SbAsSSe2 (Cm)

This crystal was built from Sb2SSe2 (R-3m) by replacing 50% of the Sb by As in an ordered pattern.

How was it computed?
Structure relaxed by r2SCAN+D3(BJ) in the program VASP. Also run on that structure: the hybrid HSE06+D3(BJ) (VASP).

Computing times, on virtual CPUs of a shared AMD EPYC server
Method | k-points | One run
r2SCAN+D3(BJ) (VASP) | 4×4×3 | 5.1 min on 2 CPUs
rMS-RPBEl (VASP) | 4×4×3 | 4.3 min on 2 CPUs
r2SCAN+D4 (VASP) | 4×4×3 | 3.3 min on 4 CPUs
PBE0 (VASP) | 3×3×2 | 3.4 min on 16 CPUs
HSE06+D3(BJ) (VASP) | 3×3×2 | 4.4 min on 16 CPUs
One run is the wall time to compute the 15-atom cell from scratch, at fixed geometry with those k-points, plus any analysis of its bands, orbitals and charges, which differs between methods.

Spin-orbit coupling is left out of the properties listed below, though the crystal holds Sb. The formation energy's elemental references include the S8 molecule. Optical values are for the mean permittivity over polarisations, from direct transitions, broadened by 0.1 eV or more, and lack excitons, local fields and phonons. They have a k-mesh of their own (6×6×4), which can leave them a few per cent off. For HSE06+D3(BJ) they come from the transitions of r2SCAN+D3(BJ), all moved by the difference between the direct gaps, which can jump by a few tenths of an eV where that gap changes its k-point or its bands. The onset of absorption is not the band gap. In tests on known crystals, it was typically 23% too low in PBEsol and 8% too low in r2SCAN, but 9% too high with the hybrid HSE06.

Where are the atoms?
The crystal is monoclinic (Cm). Its primitive cell in extended XYZ format, in Å:
15
Lattice="0.0114 6.7068 -0.0002 5.8253 3.3632 -0.0004 -1.9416 -1.121 -9.4928" pbc="T T T"
S 3.802 2.195 -9.455
S 0.072 2.233 -9.468
S 1.981 5.652 -9.468
Se 3.766 2.174 -3.254
Se 0.129 2.159 -3.297
Se 1.946 5.738 -3.297
Se 4.124 6.597 -6.266
Se -0.222 -0.128 -6.244
Se 1.961 3.616 -6.266
As 3.897 4.479 -7.624
As 0.013 4.479 -7.624
As 1.927 1.113 -1.952
Sb 1.944 1.123 -7.957
Sb 3.856 4.474 -1.632
Sb -0.011 4.446 -1.632

What does the calculation predict?
Property | r2SCAN+D3(BJ) | HSE06+D3(BJ)
Band gap (eV) | 0.52 | 0.75
Formation energy (eV/atom) | −0.212 | n/a
Volume per atom (Å³) | 24.70 | n/a
Onset of strong absorption (10 per μm), in eV | 1.35 | 1.52

In r2SCAN+D3(BJ) the gap is direct in this ordered cell; the valence edge is mainly Se p. PBE0 typically makes a semiconductor's gap 0.5 eV too wide. The hybrid PBE0 in the program VASP disagrees on the band gap, giving 1.32 eV. Rev-vdW-DF2 in the program VASP disagrees on the band gap, giving 0.16 eV.

What is known of its stability?
At 0 K, the machine-learned potential PET-OMat-S+D3(BJ) finds no imaginary vibration in a supercell of 60 atoms.